Trigonal ZrVCSi from first principles

This crystal was built from ZrTaCSi (R3m; itself made from ZrTaC2 by substitution) by replacing Ta by Ti, then replacing Ti by V.

PBEsol: plane-wave DFT (VASP), gave the structure
MACE-MPA-0: machine-learned potential, relaxed for itself

Computing times, on virtual CPUs of a shared server
Method | k-points | One run
PBEsol (VASP) | 14×14×14 | 3.6 min on 2 CPUs
MACE-MPA-0 | n/a | under 1 s on 1 CPU
One run is the wall time to compute the 4-atom cell from scratch, at fixed geometry with those k-points, plus any analysis of its bands, orbitals and charges, which differs between methods.

A machine-learned potential finds that this structure, once disturbed, distorts and gains at least 23 meV per atom. The density of states is a broadened average over interpolated bands, and can be 20% or more from the value at the Fermi level itself. The formation energy's elemental references include diamond-cubic C. The Fermi velocity is from interpolated bands, which at times puts it 10 to 20% too low. The spins were started parallel, and another order may lie lower.

Trigonal, R3m (No. 160, hexagonal axes), with a = 3.092 Å, c = 19.607 Å
C 3a (0, 0, 0.7595)
Si 3a (0, 0, 0.2407)
Zr 3a (0, 0, 0.0226)
V 3a (0, 0, 0.4772)

Property | Method and value
Formation energy (eV/atom) | PBEsol gives −0.540, MACE-MPA-0 gives −0.473
Spin moment per atom (μB) | PBEsol gives 0.08
Volume per atom (Å³) | PBEsol gives 13.53, MACE-MPA-0 gives 13.80
Bulk modulus (GPa) | MACE-MPA-0 gives 127
Density of states at E_F (states/eV per atom) | PBEsol gives 0.69
Mean Fermi velocity (10⁵ m/s) | PBEsol gives 2.9

It has no band gap in PBEsol, and the states at the Fermi level are mainly V d and Zr d.

At 0 K, MACE-MPA-0 finds it unstable, with imaginary vibration in a supercell of 16 atoms (down to 125i cm⁻¹).